Relaxed structures: La2Pt3Ag3

Biaxial strain was applied to La2Pt3Ag3 in the (001) plane. Positive strain is tensile. Indices refer to the conventional cell of the ordered crystal (Amm2). The atoms and the rest of the lattice relaxed, so that the only stress is the imposed one.

La2Pt3Ag3 (Amm2), +1.2% biaxial strain in the (001) plane, relaxed in r2SCAN (VASP):
{"group": "Amm2", "cell": {"a": 4.648, "b": 5.915, "c": 12.52}, "sites": [["Ag", "2a", 0, 0, 0.1156], ["Ag", "4e", 0.5, 0.2437, 0.5647], ["La", "2a", 0, 0, 0.7142], ["La", "2b", 0.5, 0, 0.3193], ["Pt", "2b", 0.5, 0, 0.8726], ["Pt", "4d", 0, 0.2439, 0.4244]]}

La2Pt3Ag3 (Amm2), +1.2% biaxial strain in the (001) plane, relaxed in PBEsol (VASP):
{"group": "Amm2", "cell": {"a": 4.601, "b": 5.854, "c": 12.234}, "sites": [["Ag", "2a", 0, 0, 0.1195], ["Ag", "4e", 0.5, 0.2458, 0.5648], ["La", "2a", 0, 0, 0.7092], ["La", "2b", 0.5, 0, 0.3195], ["Pt", "2b", 0.5, 0, 0.8707], ["Pt", "4d", 0, 0.2471, 0.4257]]}

La2Pt3Ag3 (Amm2), +2.4% biaxial strain in the (001) plane, relaxed in r2SCAN (VASP):
{"group": "Amm2", "cell": {"a": 4.703, "b": 5.986, "c": 12.297}, "sites": [["Ag", "2a", 0, 0, 0.116], ["Ag", "4e", 0.5, 0.2465, 0.5657], ["La", "2a", 0, 0, 0.7122], ["La", "2b", 0.5, 0, 0.3209], ["Pt", "2b", 0.5, 0, 0.8707], ["Pt", "4d", 0, 0.2424, 0.4244]]}

La2Pt3Ag3 (Amm2), +2.4% biaxial strain in the (001) plane, relaxed in PBEsol (VASP):
{"group": "Amm2", "cell": {"a": 4.656, "b": 5.923, "c": 11.954}, "sites": [["Ag", "2a", 0, 0, 0.1228], ["Ag", "4e", 0.5, 0.2487, 0.0659], ["La", "2a", 0, 0, 0.7042], ["La", "2b", 0.5, 0, 0.3227], ["Pt", "2b", 0.5, 0, 0.8668], ["Pt", "4d", 0, 0.25, 0.4259]]}

La2Pt3Ag3 (Amm2), +3.6% biaxial strain in the (001) plane, relaxed in r2SCAN (VASP):
{"group": "Amm2", "cell": {"a": 4.758, "b": 6.056, "c": 12.007}, "sites": [["Ag", "2a", 0, 0, 0.119], ["Ag", "4e", 0.5, 0.2459, 0.0667], ["La", "2a", 0, 0, 0.7073], ["La", "2b", 0.5, 0, 0.3243], ["Pt", "2b", 0.5, 0, 0.8659], ["Pt", "4d", 0, 0.2438, 0.425]]}

La2Pt3Ag3 (Amm2), +3.6% biaxial strain in the (001) plane, relaxed in PBEsol (VASP):
{"group": "Amm2", "cell": {"a": 4.71, "b": 5.992, "c": 11.597}, "sites": [["Ag", "2a", 0, 0, 0.129], ["Ag", "4e", 0.5, 0.2392, 0.0677], ["La", "2a", 0, 0, 0.6957], ["La", "2b", 0.5, 0, 0.3276], ["Pt", "2b", 0.5, 0, 0.8601], ["Pt", "4d", 0, 0.2447, 0.9261]]}

La2Pt3Ag3 (Amm2), +3.6% biaxial strain in the (001) plane, other dimensions held, relaxed in r2SCAN (VASP):
{"group": "Amm2", "cell": {"a": 4.758, "b": 6.056, "c": 12.718}, "sites": [["Ag", "2a", 0, 0, 0.1091], ["Ag", "4e", 0.5, 0.2441, 0.5646], ["La", "2a", 0, 0, 0.7207], ["La", "2b", 0.5, 0, 0.3221], ["Pt", "2b", 0.5, 0, 0.8751], ["Pt", "4d", 0, 0.2401, 0.4219]]}

La2Pt3Ag3 (Amm2), +3.6% biaxial strain in the (001) plane, other dimensions held, relaxed in PBEsol (VASP):
{"group": "Amm2", "cell": {"a": 4.71, "b": 5.992, "c": 12.457}, "sites": [["Ag", "2a", 0, 0, 0.1149], ["Ag", "4e", 0.5, 0.2473, 0.5638], ["La", "2a", 0, 0, 0.7142], ["La", "2b", 0.5, 0, 0.3231], ["Pt", "2b", 0.5, 0, 0.8726], ["Pt", "4d", 0, 0.248, 0.4238]]}
